Trigonal Ba2SrZn2 from first principles

Ba2SrZn2 was built from Ba2SrIn2 (P-3m1) by replacing In by Zn.

We optimised the atoms and lattice with plane-wave r2SCAN in our DFT code, keeping the symmetry. For comparison we relaxed it with the hybrid HSE06 (our DFT code).

Computing times, on virtual CPUs of a shared AMD EPYC server
Method | k-points | One run
r2SCAN (our DFT code) | 7×7×5 | 38 s on 1 CPU
r2SCAN+D4 (our DFT code) | 7×7×5 | 51 s on 2 CPUs
HSE06 (our DFT code) | 6×6×4 | 55 s on 2 CPUs
HISS+SOC (our DFT code) | 6×6×4 | 2.9 min on 8 CPUs
One run is the wall time to compute the 5-atom cell from scratch, at fixed geometry with those k-points, plus any analysis of its bands, orbitals and charges, which differs between methods.

The plasma energy is the unscreened one, from the bands' slopes on the Fermi surface, which was sampled on a fine grid of its own, and not on the k-mesh. It is not the plasmon's energy, which is shifted by transitions between bands. Among metals that have been measured, Drude fits to optical data mostly come within 10% of such values for simple and noble metals. They are up to about 40% lower for transition metals and their compounds, and lower still for strongly correlated ones. The mean over directions is a root mean square. The resistivity is only the part that phonons cause in a perfect, ordered crystal, by the Boltzmann equation with harmonic phonons and no thermal expansion. In tests, half of 74 compounds measured 1.1 to 2 times r2SCAN's value, or 1.2 to 2.1 times PBEsol's, in part from their defects. A quarter measured more, carbides often several times as much, and a few about a third less than was computed. With a mean free path under about 3 nm a real metal's resistivity begins to saturate. That is left out, and may be why PBEsol puts titanium's and vanadium's about 25% high. Vanadium's is 60% high in r2SCAN, which makes its coupling too strong. The mean over directions is the inverse of the mean conductivity, and is near a polycrystal's value. HSE06 tends to make a metal's bands too wide and its moments too large, so a GGA is often nearer to measurement.

Trigonal, P-3m1 (No. 164), with a = 5.592 Å, c = 7.055 Å
Sr 1a (0, 0, 0)
Zn 2d (2/3, 1/3, 0.137)
Ba 2d (1/3, 2/3, 0.329)

At 0 K, r2SCAN finds no imaginary vibration in a supercell of 40 atoms.

Property | Method and value
Formation energy (eV/atom) | r2SCAN gives −0.101, HSE06 gives −0.068
Volume per atom (Å³) | r2SCAN gives 38.21, HSE06 gives 40.14
Resistivity from phonons at 300 K (mean over directions), in μΩ cm | r2SCAN gives 101
Drude plasma energy (mean over directions), in eV | r2SCAN gives 2.92

It has no band gap in r2SCAN. It has none in HSE06 or HISS+SOC either. Local-orbital LDA in the program SIESTA disagrees on the volume per atom, giving 30.67 Å³.